Relaxed structures: SnO

Biaxial strain was applied to SnO in the (001) plane. Positive strain is tensile. The atoms and the rest of the lattice relaxed, so that the only stress is the imposed one.

SnO (P4/nmm), relaxed in vdW-DF (SIESTA) (doubtful: it relaxed to a cell whose proportions differ from the given one's by over 8%):
{"group": "P4/nmm", "origin": 2, "cell": {"a": 3.966, "c": 5.414}, "sites": [["O", "2a", 0.25, 0.75, 0], ["Sn", "2c", 0.25, 0.25, 0.7813]]}

SnO (P4/nmm), -2% biaxial strain in the (001) plane, relaxed in r2SCAN+D3(BJ) (VASP):
{"group": "P4/nmm", "origin": 2, "cell": {"a": 3.725, "c": 4.823}, "sites": [["O", "2a", 0.25, 0.75, 0], ["Sn", "2c", 0.25, 0.25, 0.7561]]}

SnO (P4/nmm), -2% biaxial strain in the (001) plane, relaxed in PBE+D3(BJ) (VASP):
{"group": "P4/nmm", "origin": 2, "cell": {"a": 3.761, "c": 4.799}, "sites": [["O", "2a", 0.25, 0.75, 0], ["Sn", "2c", 0.25, 0.25, 0.7523]]}

SnO (P4/nmm), -2% biaxial strain in the (001) plane, relaxed in vdW-DF (SIESTA) (doubtful: it relaxed to a cell whose proportions differ from the given one's by over 8%):
{"group": "P4/nmm", "origin": 2, "cell": {"a": 3.887, "c": 5.532}, "sites": [["O", "2a", 0.25, 0.75, 0], ["Sn", "2c", 0.25, 0.25, 0.7812]]}

SnO (P4/nmm), -1% biaxial strain in the (001) plane, relaxed in r2SCAN+D3(BJ) (VASP):
{"group": "P4/nmm", "origin": 2, "cell": {"a": 3.763, "c": 4.8}, "sites": [["O", "2a", 0.25, 0.75, 0], ["Sn", "2c", 0.25, 0.25, 0.7577]]}

SnO (P4/nmm), -1% biaxial strain in the (001) plane, relaxed in PBE+D3(BJ) (VASP):
{"group": "P4/nmm", "origin": 2, "cell": {"a": 3.8, "c": 4.777}, "sites": [["O", "2a", 0.25, 0.75, 0], ["Sn", "2c", 0.25, 0.25, 0.754]]}

SnO (P4/nmm), -1% biaxial strain in the (001) plane, relaxed in vdW-DF (SIESTA) (doubtful: it relaxed to a cell whose proportions differ from the given one's by over 8%):
{"group": "P4/nmm", "origin": 2, "cell": {"a": 3.927, "c": 5.469}, "sites": [["O", "2a", 0.25, 0.75, 0], ["Sn", "2c", 0.25, 0.25, 0.7811]]}

SnO (P4/nmm), +1% biaxial strain in the (001) plane, relaxed in r2SCAN+D3(BJ) (VASP):
{"group": "P4/nmm", "origin": 2, "cell": {"a": 3.839, "c": 4.735}, "sites": [["O", "2a", 0.25, 0.75, 0], ["Sn", "2c", 0.25, 0.25, 0.7598]]}

SnO (P4/nmm), +1% biaxial strain in the (001) plane, relaxed in vdW-DF (SIESTA) (doubtful: it relaxed to a cell whose proportions differ from the given one's by over 8%):
{"group": "P4/nmm", "origin": 2, "cell": {"a": 4.006, "c": 5.341}, "sites": [["O", "2a", 0.25, 0.75, 0], ["Sn", "2c", 0.25, 0.25, 0.781]]}

SnO (P4/nmm), +2% biaxial strain in the (001) plane, relaxed in r2SCAN+D3(BJ) (VASP):
{"group": "P4/nmm", "origin": 2, "cell": {"a": 3.877, "c": 4.703}, "sites": [["O", "2a", 0.25, 0.75, 0], ["Sn", "2c", 0.25, 0.25, 0.7609]]}

SnO (P4/nmm), +2% biaxial strain in the (001) plane, relaxed in PBE+D3(BJ) (VASP):
{"group": "P4/nmm", "origin": 2, "cell": {"a": 3.915, "c": 4.678}, "sites": [["O", "2a", 0.25, 0.75, 0], ["Sn", "2c", 0.25, 0.25, 0.7574]]}

SnO (P4/nmm), +2% biaxial strain in the (001) plane, relaxed in vdW-DF (SIESTA):
{"group": "P4/nmm", "origin": 2, "cell": {"a": 4.046, "c": 5.276}, "sites": [["O", "2a", 0.25, 0.75, 0], ["Sn", "2c", 0.25, 0.25, 0.781]]}

SnO (P4/nmm), +2% biaxial strain in the (001) plane, other dimensions held, relaxed in r2SCAN+D3(BJ) (VASP):
{"group": "P4/nmm", "origin": 2, "cell": {"a": 3.877, "c": 4.77}, "sites": [["O", "2a", 0.25, 0.75, 0], ["Sn", "2c", 0.25, 0.25, 0.7637]]}

SnO (P4/nmm), +2% biaxial strain in the (001) plane, other dimensions held, relaxed in PBE+D3(BJ) (VASP):
{"group": "P4/nmm", "origin": 2, "cell": {"a": 3.915, "c": 4.747}, "sites": [["O", "2a", 0.25, 0.75, 0], ["Sn", "2c", 0.25, 0.25, 0.7602]]}

SnO (P4/nmm), +2% biaxial strain in the (001) plane, other dimensions held, relaxed in vdW-DF (SIESTA) (doubtful: it relaxed to a cell whose proportions differ from the given one's by over 8%):
{"group": "P4/nmm", "origin": 2, "cell": {"a": 4.046, "c": 5.407}, "sites": [["O", "2a", 0.25, 0.75, 0], ["Sn", "2c", 0.25, 0.25, 0.7858]]}
